In4GaAlN6 (P3)

The starting structure is that of InN (P6_3mc), with 1/6 of the In replaced by Ga and 1/6 of the In replaced by Al in one ordered arrangement.

r2SCAN: meta-GGA DFT (VASP), gave the structure
PBEsol: plane-wave DFT (VASP), relaxed for itself
PET-OMat-S: machine-learned potential, relaxed for itself

Computing times, on virtual CPUs of a shared Intel Xeon server
Method | k-points | One run
r2SCAN (VASP) | 5×5×5 | not given
PBEsol (VASP) | 5×5×5 | not given
SCAN (GPAW) | 5×5×5 | 4.1 min on 8 CPUs
PET-OMat-S | n/a | under 1 s on 1 CPU
One run is the wall time to compute the 12-atom cell from scratch, at fixed geometry with those k-points, plus any analysis of its bands, orbitals and charges, which differs between methods.

The hardness isn't simulated, but is estimated as 0.151 times the shear modulus, by Teter's empirical rule. In tests on known covalent crystals, that was typically within 20% of the measured hardness, and at times 50% off. It leaves out the hardening of real samples by alloying, dopants and other defects.

data_In4GaAlN6
_symmetry_space_group_name_H-M 'P3'
_symmetry_Int_Tables_number 143
_cell_length_a 5.902
_cell_length_b 5.902
_cell_length_c 5.538
_cell_angle_alpha 90
_cell_angle_beta 90
_cell_angle_gamma 120
loop_
_atom_site_label
_atom_site_fract_x
_atom_site_fract_y
_atom_site_fract_z
N1 0.325 0.2981 0.1047
N2 0 0 0.6585
N3 0.6667 0.3333 0.6474
N4 0.3333 0.6667 0.6107
Al1 0 0 0.9967
Ga1 0.6667 0.3333 0.9976
In1 0.3309 0.3225 0.4982
In2 0.3333 0.6667 0.0004

Property | Method and value
Formation energy (eV/atom) | r2SCAN gives −0.430, PBEsol gives −0.333, PET-OMat-S gives −0.262
Bulk modulus (GPa) | PBEsol gives 152, PET-OMat-S gives 135
Vickers hardness estimate (GPa) | PBEsol gives 10.3, PET-OMat-S gives 10.5
Shear modulus (GPa) | PBEsol gives 68, PET-OMat-S gives 69

The tight-binding model GFN1-xTB disagrees on the Vickers hardness estimate, giving 5.1 GPa.

At 0 K, PBEsol finds no imaginary vibration at the zone centre.